CaIrInGa2Al (Pmma)

The starting structure is a calculated one from the Open Quantum Materials Database.

Method
Structure relaxed by r2SCAN in our DFT code. Relaxed separately: PBEsol (our DFT code) and the machine-learned potential SevenNet-l3i5.

Computing times, on virtual CPUs of a shared AMD EPYC server
Method | k-points | One run
r2SCAN (our DFT code) | 5×8×5 | 83 s on 1 CPU
r2SCAN (VASP) | 5×8×5 | not given
PBEsol (our DFT code) | 5×8×5 | 63 s on 1 CPU
OFR2 (VASP) | 5×8×5 | not given
r2SCAN+SOC (our DFT code) | 5×8×5 | 64 s on 4 CPUs
HSE06 (our DFT code) | 5×8×5 | 49 s on 8 CPUs
SevenNet-l3i5 | n/a | under 1 s on 1 CPU
One run is the wall time to compute the 12-atom cell from scratch, at fixed geometry with those k-points, plus any analysis of its bands, orbitals and charges, which differs between methods.

The density of states is a broadened average over interpolated bands, and can be 20% or more from the value at the Fermi level itself.

Structure
The crystal is orthorhombic (Pmma). Its primitive cell in JSON:
{"lattice_angstrom": [[7.7951, 0.0, 0.0], [0.0, 4.1801, 0.0], [0.0, 0.0, 7.1358]], "species": ["Al", "Al", "Ca", "Ca", "Ga", "Ga", "Ga", "Ga", "In", "In", "Ir", "Ir"], "fractional": [[0.0, 0.0, 0.0], [0.5, 0.0, 0.0], [0.25, 0.0, 0.3979], [0.75, 0.0, 0.6021], [0.0673, 0.5, 0.6895], [0.9327, 0.5, 0.3105], [0.4327, 0.5, 0.6895], [0.5673, 0.5, 0.3105], [0.25, 0.5, 0.0714], [0.75, 0.5, 0.9286], [0.25, 0.0, 0.8033], [0.75, 0.0, 0.1967]]}

Properties
Formation energy (eV/atom): r2SCAN gives −0.558, PBEsol gives −0.505, SevenNet-l3i5 gives −0.501
Volume per atom (Å³): r2SCAN gives 19.38, PBEsol gives 19.04, SevenNet-l3i5 gives 19.76
Bulk modulus (GPa): PBEsol gives 82, SevenNet-l3i5 gives 73
Density of states within 0.4 eV of E_F (states/eV per atom): r2SCAN gives 0.26, PBEsol gives 0.27

It has no band gap in r2SCAN. It has none in HSE06 either.

Stability
At 0 K, PBEsol finds no imaginary vibration at the zone centre, though SevenNet-l3i5 finds a vibration that is very soft or unstable.